Relaxed structures: ThGe

In ThGe, one Ge atom in 16 was replaced by Si, Ga or In. All runs used one cell of 32 atoms, in which the atoms and the lattice relaxed.

ThGe (Fm-3m), relaxed in r2SCAN (VASP):
{"group": "Fm-3m", "cell": {"a": 6.09}, "sites": [["Ge", "4b", 0, 0, 0.5], ["Th", "4a", 0, 0, 0]]}

ThGe (Fm-3m), relaxed in PBEsol (VASP):
{"group": "Fm-3m", "cell": {"a": 6.013}, "sites": [["Ge", "4b", 0, 0, 0.5], ["Th", "4a", 0, 0, 0]]}

Si substituting for Ge in ThGe (Fm-3m), 1 in 16, relaxed in r2SCAN (VASP):
{"group": "Im-3m", "cell": {"a": 12.175}, "sites": [["Ge", "6b", 0, 0, 0.5], ["Ge", "24h", 0, 0.25, 0.25], ["Si", "2a", 0, 0, 0], ["Th", "8c", 0.25, 0.25, 0.25], ["Th", "12d", 0, 0.25, 0.5], ["Th", "12e", 0, 0, 0.2492]]}

Si substituting for Ge in ThGe (Fm-3m), 1 in 16, relaxed in PBEsol (VASP):
{"group": "Im-3m", "cell": {"a": 12.021}, "sites": [["Ge", "6b", 0, 0, 0.5], ["Ge", "24h", 0, 0.25, 0.25], ["Si", "2a", 0, 0, 0], ["Th", "8c", 0.25, 0.25, 0.25], ["Th", "12d", 0, 0.25, 0.5], ["Th", "12e", 0, 0, 0.2491]]}

Ga substituting for Ge in ThGe (Fm-3m), 1 in 16, relaxed in r2SCAN (VASP):
{"group": "Im-3m", "cell": {"a": 12.18}, "sites": [["Ga", "2a", 0, 0, 0], ["Ge", "6b", 0, 0, 0.5], ["Ge", "24h", 0, 0.2501, 0.2501], ["Th", "8c", 0.25, 0.25, 0.25], ["Th", "12d", 0, 0.25, 0.5], ["Th", "12e", 0, 0, 0.2519]]}

Ga substituting for Ge in ThGe (Fm-3m), 1 in 16, relaxed in PBEsol (VASP):
{"group": "Im-3m", "cell": {"a": 12.027}, "sites": [["Ga", "2a", 0, 0, 0], ["Ge", "6b", 0, 0, 0.5], ["Ge", "24h", 0, 0.25, 0.25], ["Th", "8c", 0.25, 0.25, 0.25], ["Th", "12d", 0, 0.25, 0.5], ["Th", "12e", 0, 0, 0.2521]]}

In substituting for Ge in ThGe (Fm-3m), 1 in 16, relaxed in r2SCAN (VASP):
{"group": "Im-3m", "cell": {"a": 12.215}, "sites": [["Ge", "6b", 0, 0, 0.5], ["Ge", "24h", 0, 0.2502, 0.2502], ["In", "2a", 0, 0, 0], ["Th", "8c", 0.25, 0.25, 0.25], ["Th", "12d", 0, 0.25, 0.5], ["Th", "12e", 0, 0, 0.2577]]}

In substituting for Ge in ThGe (Fm-3m), 1 in 16, relaxed in PBEsol (VASP):
{"group": "Im-3m", "cell": {"a": 12.062}, "sites": [["Ge", "6b", 0, 0, 0.5], ["Ge", "24h", 0, 0.25, 0.25], ["In", "2a", 0, 0, 0], ["Th", "8c", 0.25, 0.25, 0.25], ["Th", "12d", 0, 0.25, 0.5], ["Th", "12e", 0, 0, 0.2578]]}
